Relaxed structures: NbSi4C5

In NbSi4C5, one Nb atom in 7 was replaced by Fe, Ta or Bi. All runs used one cell of 70 atoms, in which the atoms and the lattice relaxed.

NbSi4C5 (P3m1), relaxed in HSE06:
{"group": "P3m1", "cell": {"a": 3.121, "c": 13.092}, "sites": [["C", "1a", 0, 0, 0.3678], ["C", "1b", "1/3", "2/3", 0.5581], ["C", "1b", "1/3", "2/3", 0.9414], ["C", "1c", "2/3", "1/3", 0.1316], ["C", "1c", "2/3", "1/3", 0.7498], ["Nb", "1a", 0, 0, 0.2027], ["Si", "1b", "1/3", "2/3", 0.412], ["Si", "1b", "1/3", "2/3", 0.7957], ["Si", "1c", "2/3", "1/3", 0.604], ["Si", "1c", "2/3", "1/3", 0.987]]}

Fe substituting for Nb in NbSi4C5 (P3m1), 1 in 7, spin-polarized, relaxed in r2SCAN:
{"group": "P3", "cell": {"a": 8.242, "c": 13.115}, "sites": [["C", "1a", 0, 0, 0.6341], ["C", "1b", "1/3", "2/3", 0.2502], ["C", "1b", "1/3", "2/3", 0.8676], ["C", "1c", "2/3", "1/3", 0.0585], ["C", "1c", "2/3", "1/3", 0.4424], ["C", "3d", 0.0477, 0.8095, 0.2504], ["C", "3d", 0.0483, 0.8175, 0.8687], ["C", "3d", 0.0952, 0.6191, 0.4423], ["C", "3d", 0.0954, 0.6196, 0.058], ["C", "3d", 0.1425, 0.4282, 0.6325], ["C", "3d", 0.2381, 0.0476, 0.4423], ["C", "3d", 0.2385, 0.0479, 0.0589], ["C", "3d", 0.4281, 0.2849, 0.6327], ["C", "3d", 0.4764, 0.0952, 0.2504], ["C", "3d", 0.4805, 0.0971, 0.8683], ["Fe", "1a", 0, 0, 0.7982], ["Nb", "3d", 0.1413, 0.4235, 0.7964], ["Nb", "3d", 0.4186, 0.2796, 0.7974], ["Si", "1b", "1/3", "2/3", 0.012], ["Si", "1b", "1/3", "2/3", 0.3959], ["Si", "1c", "2/3", "1/3", 0.2042], ["Si", "1c", "2/3", "1/3", 0.5881], ["Si", "3d", 0.0475, 0.8098, 0.396], ["Si", "3d", 0.0478, 0.8108, 0.0118], ["Si", "3d", 0.0947, 0.619, 0.588], ["Si", "3d", 0.0953, 0.6193, 0.2038], ["Si", "3d", 0.2342, 0.047, 0.5887], ["Si", "3d", 0.2381, 0.0477, 0.2041], ["Si", "3d", 0.4758, 0.0951, 0.3961], ["Si", "3d", 0.4763, 0.095, 0.0128]]}

Fe substituting for Nb in NbSi4C5 (P3m1), 1 in 7, spin-polarized, relaxed in PBEsol:
{"group": "P3", "cell": {"a": 8.22, "c": 13.082}, "sites": [["C", "1a", 0, 0, 0.6369], ["C", "1b", "1/3", "2/3", 0.0582], ["C", "1b", "1/3", "2/3", 0.4426], ["C", "1c", "2/3", "1/3", 0.2501], ["C", "1c", "2/3", "1/3", 0.8665], ["C", "3d", 0.0475, 0.8097, 0.4429], ["C", "3d", 0.048, 0.8095, 0.0586], ["C", "3d", 0.095, 0.6187, 0.2504], ["C", "3d", 0.0971, 0.6177, 0.8674], ["C", "3d", 0.1437, 0.4284, 0.6333], ["C", "3d", 0.2224, 0.0467, 0.8672], ["C", "3d", 0.2382, 0.0477, 0.2504], ["C", "3d", 0.4282, 0.286, 0.6335], ["C", "3d", 0.4755, 0.0954, 0.0574], ["C", "3d", 0.476, 0.0953, 0.4427], ["Fe", "1a", 0, 0, 0.7976], ["Nb", "3d", 0.1382, 0.4183, 0.7966], ["Nb", "3d", 0.4231, 0.281, 0.7965], ["Si", "1b", "1/3", "2/3", 0.2042], ["Si", "1b", "1/3", "2/3", 0.5885], ["Si", "1c", "2/3", "1/3", 0.0118], ["Si", "1c", "2/3", "1/3", 0.3961], ["Si", "3d", 0.0467, 0.8128, 0.5896], ["Si", "3d", 0.0477, 0.8096, 0.2041], ["Si", "3d", 0.0951, 0.6194, 0.3964], ["Si", "3d", 0.0951, 0.6189, 0.0124], ["Si", "3d", 0.2365, 0.0477, 0.011], ["Si", "3d", 0.2376, 0.0475, 0.3963], ["Si", "3d", 0.4758, 0.0949, 0.5887], ["Si", "3d", 0.4759, 0.0953, 0.2036]]}

Fe substituting for Nb in NbSi4C5 (P3m1), 1 in 7, spin-polarized, relaxed in HSE06:
{"group": "P3", "cell": {"a": 8.23, "c": 13.082}, "sites": [["C", "1a", 0, 0, 0.3668], ["C", "1b", "1/3", "2/3", 0.1331], ["C", "1b", "1/3", "2/3", 0.7497], ["C", "1c", "2/3", "1/3", 0.5575], ["C", "1c", "2/3", "1/3", 0.9417], ["C", "3d", 0.0477, 0.2382, 0.7497], ["C", "3d", 0.0494, 0.2349, 0.1311], ["C", "3d", 0.0952, 0.4761, 0.5577], ["C", "3d", 0.0955, 0.476, 0.9419], ["C", "3d", 0.1426, 0.7143, 0.3672], ["C", "3d", 0.2383, 0.1907, 0.5578], ["C", "3d", 0.2386, 0.1905, 0.9412], ["C", "3d", 0.4278, 0.1431, 0.3667], ["C", "3d", 0.4765, 0.3812, 0.7497], ["C", "3d", 0.4814, 0.384, 0.1324], ["Fe", "1a", 0, 0, 0.2029], ["Nb", "3d", 0.1408, 0.7173, 0.2037], ["Nb", "3d", 0.4181, 0.1388, 0.2021], ["Si", "1b", "1/3", "2/3", 0.604], ["Si", "1b", "1/3", "2/3", 0.9881], ["Si", "1c", "2/3", "1/3", 0.4117], ["Si", "1c", "2/3", "1/3", 0.7958], ["Si", "3d", 0.0475, 0.2378, 0.604], ["Si", "3d", 0.048, 0.2373, 0.9878], ["Si", "3d", 0.0946, 0.4756, 0.412], ["Si", "3d", 0.0954, 0.4761, 0.7961], ["Si", "3d", 0.2343, 0.1873, 0.4116], ["Si", "3d", 0.2382, 0.1905, 0.7958], ["Si", "3d", 0.4759, 0.3808, 0.604], ["Si", "3d", 0.4764, 0.3814, 0.9871]]}

Ta substituting for Nb in NbSi4C5 (P3m1), 1 in 7, relaxed in r2SCAN:
{"group": "P3", "cell": {"a": 8.271, "c": 13.137}, "sites": [["C", "1a", 0, 0, 0.6328], ["C", "1b", "1/3", "2/3", 0.2503], ["C", "1b", "1/3", "2/3", 0.8698], ["C", "1c", "2/3", "1/3", 0.0587], ["C", "1c", "2/3", "1/3", 0.4418], ["C", "3d", 0.0463, 0.809, 0.8691], ["C", "3d", 0.0476, 0.8095, 0.2503], ["C", "3d", 0.0952, 0.6192, 0.059], ["C", "3d", 0.0952, 0.619, 0.4418], ["C", "3d", 0.1427, 0.4285, 0.6316], ["C", "3d", 0.2379, 0.0476, 0.4419], ["C", "3d", 0.2381, 0.0476, 0.0589], ["C", "3d", 0.4284, 0.2857, 0.6314], ["C", "3d", 0.4755, 0.0931, 0.8691], ["C", "3d", 0.4762, 0.0953, 0.2503], ["Nb", "3d", 0.1437, 0.4286, 0.7974], ["Nb", "3d", 0.4302, 0.2849, 0.7966], ["Si", "1b", "1/3", "2/3", 0.0133], ["Si", "1b", "1/3", "2/3", 0.3958], ["Si", "1c", "2/3", "1/3", 0.2042], ["Si", "1c", "2/3", "1/3", 0.5877], ["Si", "3d", 0.0475, 0.8095, 0.0129], ["Si", "3d", 0.0476, 0.8096, 0.3958], ["Si", "3d", 0.0952, 0.6191, 0.2043], ["Si", "3d", 0.0954, 0.6191, 0.5877], ["Si", "3d", 0.2379, 0.0474, 0.5879], ["Si", "3d", 0.2381, 0.0476, 0.2042], ["Si", "3d", 0.4761, 0.0953, 0.3958], ["Si", "3d", 0.4761, 0.0949, 0.013], ["Ta", "1a", 0, 0, 0.798]]}

Ta substituting for Nb in NbSi4C5 (P3m1), 1 in 7, relaxed in PBEsol:
{"group": "P3", "cell": {"a": 8.257, "c": 13.115}, "sites": [["C", "1a", 0, 0, 0.6332], ["C", "1b", "1/3", "2/3", 0.2503], ["C", "1b", "1/3", "2/3", 0.8689], ["C", "1c", "2/3", "1/3", 0.0587], ["C", "1c", "2/3", "1/3", 0.442], ["C", "3d", 0.047, 0.8092, 0.8683], ["C", "3d", 0.0476, 0.8095, 0.2503], ["C", "3d", 0.0952, 0.6192, 0.0587], ["C", "3d", 0.0952, 0.619, 0.4419], ["C", "3d", 0.1428, 0.4284, 0.6322], ["C", "3d", 0.238, 0.0476, 0.4421], ["C", "3d", 0.2381, 0.0476, 0.0587], ["C", "3d", 0.4284, 0.2856, 0.6322], ["C", "3d", 0.4753, 0.0939, 0.8686], ["C", "3d", 0.4762, 0.0952, 0.2503], ["Nb", "3d", 0.1434, 0.4291, 0.7967], ["Nb", "3d", 0.4299, 0.2857, 0.7966], ["Si", "1b", "1/3", "2/3", 0.0131], ["Si", "1b", "1/3", "2/3", 0.396], ["Si", "1c", "2/3", "1/3", 0.2043], ["Si", "1c", "2/3", "1/3", 0.5882], ["Si", "3d", 0.0476, 0.8095, 0.0127], ["Si", "3d", 0.0476, 0.8095, 0.396], ["Si", "3d", 0.0952, 0.6191, 0.2044], ["Si", "3d", 0.0952, 0.619, 0.5881], ["Si", "3d", 0.2381, 0.0476, 0.2043], ["Si", "3d", 0.2381, 0.0476, 0.5882], ["Si", "3d", 0.4761, 0.0953, 0.3961], ["Si", "3d", 0.4761, 0.0951, 0.0129], ["Ta", "1a", 0, 0, 0.7973]]}

Ta substituting for Nb in NbSi4C5 (P3m1), 1 in 7, relaxed in HSE06 (doubtful: the cells may differ in a second way, such as a distortion that only some of them made, so their differences needn't come from the stated change):
{"group": "P3", "cell": {"a": 8.258, "c": 13.09}, "sites": [["C", "1a", 0, 0, 0.6317], ["C", "1b", "1/3", "2/3", 0.0581], ["C", "1b", "1/3", "2/3", 0.4417], ["C", "1c", "2/3", "1/3", 0.2504], ["C", "1c", "2/3", "1/3", 0.8707], ["C", "3d", 0.0473, 0.8091, 0.0583], ["C", "3d", 0.0477, 0.8095, 0.442], ["C", "3d", 0.0851, 0.6049, 0.8684], ["C", "3d", 0.0952, 0.619, 0.2502], ["C", "3d", 0.1422, 0.4285, 0.6308], ["C", "3d", 0.2379, 0.0475, 0.2504], ["C", "3d", 0.2386, 0.043, 0.8678], ["C", "3d", 0.4275, 0.2855, 0.6336], ["C", "3d", 0.4756, 0.0954, 0.0593], ["C", "3d", 0.4764, 0.0955, 0.4422], ["Nb", "3d", 0.1582, 0.4325, 0.7929], ["Nb", "3d", 0.4259, 0.2807, 0.8016], ["Si", "1b", "1/3", "2/3", 0.2041], ["Si", "1b", "1/3", "2/3", 0.5876], ["Si", "1c", "2/3", "1/3", 0.0146], ["Si", "1c", "2/3", "1/3", 0.396], ["Si", "3d", 0.046, 0.8085, 0.588], ["Si", "3d", 0.0475, 0.8095, 0.2041], ["Si", "3d", 0.094, 0.6174, 0.0128], ["Si", "3d", 0.0953, 0.6193, 0.3959], ["Si", "3d", 0.2379, 0.0469, 0.0125], ["Si", "3d", 0.2379, 0.0476, 0.3961], ["Si", "3d", 0.4757, 0.095, 0.2046], ["Si", "3d", 0.4772, 0.0966, 0.5882], ["Ta", "1a", 0, 0, 0.7953]]}

Bi substituting for Nb in NbSi4C5 (P3m1), 1 in 7, relaxed in r2SCAN:
{"group": "P3", "cell": {"a": 8.271, "c": 13.246}, "sites": [["Bi", "1a", 0, 0, 0.7902], ["C", "1a", 0, 0, 0.6157], ["C", "1b", "1/3", "2/3", 0.0588], ["C", "1b", "1/3", "2/3", 0.442], ["C", "1c", "2/3", "1/3", 0.251], ["C", "1c", "2/3", "1/3", 0.8745], ["C", "3d", 0.0472, 0.81, 0.0609], ["C", "3d", 0.0479, 0.8088, 0.4392], ["C", "3d", 0.0941, 0.6351, 0.8708], ["C", "3d", 0.0959, 0.619, 0.2504], ["C", "3d", 0.1429, 0.4263, 0.6313], ["C", "3d", 0.2384, 0.0477, 0.2506], ["C", "3d", 0.2629, 0.0507, 0.8762], ["C", "3d", 0.4274, 0.2851, 0.6303], ["C", "3d", 0.4761, 0.0949, 0.4415], ["C", "3d", 0.4771, 0.0946, 0.0609], ["Nb", "3d", 0.1423, 0.4408, 0.7967], ["Nb", "3d", 0.4355, 0.2861, 0.7972], ["Si", "1b", "1/3", "2/3", 0.2035], ["Si", "1b", "1/3", "2/3", 0.5878], ["Si", "1c", "2/3", "1/3", 0.0158], ["Si", "1c", "2/3", "1/3", 0.3957], ["Si", "3d", 0.0477, 0.8094, 0.205], ["Si", "3d", 0.0478, 0.8047, 0.5823], ["Si", "3d", 0.0947, 0.6209, 0.0138], ["Si", "3d", 0.0957, 0.6181, 0.3947], ["Si", "3d", 0.239, 0.0479, 0.3946], ["Si", "3d", 0.2391, 0.0474, 0.0165], ["Si", "3d", 0.4756, 0.0955, 0.5873], ["Si", "3d", 0.4765, 0.095, 0.2049]]}

Bi substituting for Nb in NbSi4C5 (P3m1), 1 in 7, relaxed in PBEsol:
{"group": "P3", "cell": {"a": 8.255, "c": 13.226}, "sites": [["Bi", "1a", 0, 0, 0.7877], ["C", "1a", 0, 0, 0.6149], ["C", "1b", "1/3", "2/3", 0.059], ["C", "1b", "1/3", "2/3", 0.4424], ["C", "1c", "2/3", "1/3", 0.2511], ["C", "1c", "2/3", "1/3", 0.8739], ["C", "3d", 0.0473, 0.8101, 0.0606], ["C", "3d", 0.048, 0.8087, 0.4391], ["C", "3d", 0.0942, 0.6334, 0.8709], ["C", "3d", 0.0959, 0.619, 0.2504], ["C", "3d", 0.1426, 0.4262, 0.6321], ["C", "3d", 0.2384, 0.0478, 0.2505], ["C", "3d", 0.2654, 0.0515, 0.8752], ["C", "3d", 0.4274, 0.2849, 0.6311], ["C", "3d", 0.4762, 0.095, 0.4417], ["C", "3d", 0.4772, 0.0947, 0.0609], ["Nb", "3d", 0.1436, 0.44, 0.7965], ["Nb", "3d", 0.4354, 0.2878, 0.7967], ["Si", "1b", "1/3", "2/3", 0.2036], ["Si", "1b", "1/3", "2/3", 0.5885], ["Si", "1c", "2/3", "1/3", 0.0156], ["Si", "1c", "2/3", "1/3", 0.396], ["Si", "3d", 0.0477, 0.8095, 0.2049], ["Si", "3d", 0.048, 0.8044, 0.5825], ["Si", "3d", 0.0947, 0.6206, 0.014], ["Si", "3d", 0.0957, 0.618, 0.3949], ["Si", "3d", 0.239, 0.0479, 0.3948], ["Si", "3d", 0.2394, 0.0476, 0.0161], ["Si", "3d", 0.4758, 0.0955, 0.5877], ["Si", "3d", 0.4765, 0.0951, 0.205]]}

Bi substituting for Nb in NbSi4C5 (P3m1), 1 in 7, relaxed in HSE06:
{"group": "P3", "cell": {"a": 8.252, "c": 13.185}, "sites": [["Bi", "1a", 0, 0, 0.7956], ["C", "1a", 0, 0, 0.6225], ["C", "1b", "1/3", "2/3", 0.0585], ["C", "1b", "1/3", "2/3", 0.4425], ["C", "1c", "2/3", "1/3", 0.2508], ["C", "1c", "2/3", "1/3", 0.8761], ["C", "3d", 0.0476, 0.8099, 0.0607], ["C", "3d", 0.048, 0.8098, 0.4402], ["C", "3d", 0.0961, 0.6195, 0.2507], ["C", "3d", 0.1015, 0.6441, 0.8688], ["C", "3d", 0.1438, 0.4267, 0.6325], ["C", "3d", 0.2383, 0.0478, 0.2506], ["C", "3d", 0.2603, 0.057, 0.8753], ["C", "3d", 0.4274, 0.285, 0.629], ["C", "3d", 0.476, 0.0944, 0.4415], ["C", "3d", 0.4766, 0.0937, 0.0605], ["Nb", "3d", 0.1325, 0.4385, 0.7979], ["Nb", "3d", 0.4444, 0.2912, 0.7928], ["Si", "1b", "1/3", "2/3", 0.2034], ["Si", "1b", "1/3", "2/3", 0.5879], ["Si", "1c", "2/3", "1/3", 0.0164], ["Si", "1c", "2/3", "1/3", 0.3958], ["Si", "3d", 0.0478, 0.8094, 0.2049], ["Si", "3d", 0.0483, 0.8053, 0.5835], ["Si", "3d", 0.0957, 0.6216, 0.0129], ["Si", "3d", 0.0957, 0.6185, 0.3951], ["Si", "3d", 0.2386, 0.0479, 0.0163], ["Si", "3d", 0.2391, 0.0479, 0.3948], ["Si", "3d", 0.475, 0.095, 0.5874], ["Si", "3d", 0.4764, 0.0946, 0.2048]]}
